Crystal record: Ba2CrMnO6 (Fm-3m)

The starting structure is that of Sr2CdWO6 (I4/m), with W replaced by Cr, Cd replaced by Mn, and Sr replaced by Ba.

VASP relaxed the atoms and the lattice in PBE+U, with PBE PAW potentials (O, Cr_pv, Mn_pv, Ba_sv_GW), a 520 eV cutoff, Gaussian smearing of 0.05 eV, U = 3.7 eV on Cr d, U = 3.9 eV on Mn d and 6×6×6 k-points along the computed cell's own vectors. r2SCAN was run once at that geometry, with no U, from the same starting spins. Its potential for Cr has the 3p shell in the core. The spins are collinear and spin–orbit coupling is left out, so no moment has an orbital part. An atom's moment is the part within a sphere round it, so the atoms' moments needn't add up to the cell's. In a test, such moments on V to Ni lay typically 0.2 to 0.4 μB from measured ordered moments. In a test, a search of spin orders like the one below ended with antiparallel spins for three in four known antiferromagnets, and with parallel ones for seven in eight ferromagnets.

Computing times, on virtual CPUs of a shared Intel Xeon server
Method | k-points | Work | Runs | Total CPU time
PBE+U (VASP) | 6×6×6 | 1 cell of 10 atoms, relaxed | 19 | 3 h
r2SCAN (VASP) | 6×6×6 | 1 cell of 10 atoms, fixed geometry | 1 | 18 min
A total includes any relaxation, mostly from another method's geometry, and further runs for band edges, spin states, other properties or references, whose cells and meshes can differ.

A machine-learned potential finds that the relaxed structure, once disturbed, distorts and gains about 16 meV per atom or more. In a metal, r2SCAN tends to overstate moments. The PBE+U formation energy is against the pure elements, each relaxed by the same method but with no U on Cr or Mn. It includes the fitted corrections of Wang et al. (2021) that the Materials Project uses: −0.687 eV for each O, −1.999 eV for each Cr and −1.668 eV for each Mn. In a test on known compounds, such values lay typically 0.05 eV per atom from measured enthalpies, and over 0.18 in one case of ten. It doesn't show whether the crystal is stable against other compounds.

The crystal is cubic (Fm-3m). Its 10-atom cell in POSCAR format:
Ba2CrMnO6
1.0
-2.8125 2.8125 3.9774
2.8125 -2.8125 3.9774
2.8125 2.8125 -3.9774
O Cr Mn Ba
6 1 1 2
Direct
0.746 0.746 0.4921
0.746 0.254 0
0.254 0.746 0
0.254 0.254 0.5079
0.254 0.254 0
0.746 0.746 0
0 0 0
0.5 0.5 0
0.25 0.75 0.5
0.75 0.25 0.5

Spin moments in μB, in the same order of atoms:
PBE+U: 0.09 0.09 0.09 0.09 0.09 0.09 −2.66 2.97 0.01 0.01
r2SCAN: 0.08 0.08 0.08 0.08 0.08 0.08 −2.28 2.69 0.01 0.01

Net spin moment of the 10-atom cell: PBE+U gives 1.00 μB, r2SCAN gives 1.00 μB
Formation energy: PBE+U gives −2.448 eV/atom
Volume: PBE+U gives 12.58 Å³ per atom

In PBE+U the state given has antiparallel spins that don't cancel, and no gap or one of under 0.1 eV. Its spins started with sizes of 4 μB on Cr and 5 μB on Mn. The crystal was first relaxed from a start with parallel spins, and two other patterns of signs were then tried at that geometry. The lower lay 91 meV per atom of Cr or Mn below the first state, so it was relaxed in its turn and is the one given. The first had parallel spins, with a net moment of 5.00 μB for this cell. An order that wasn't tried may lie lower. The relaxation kept the symmetry of the atoms and their starting spins. Any distortions of under 0.02 Å were then averaged out. The crystal started in the space group I4/m and ended in Fm-3m. That change may belong to this one state at 0 K, and need not be seen in a sample.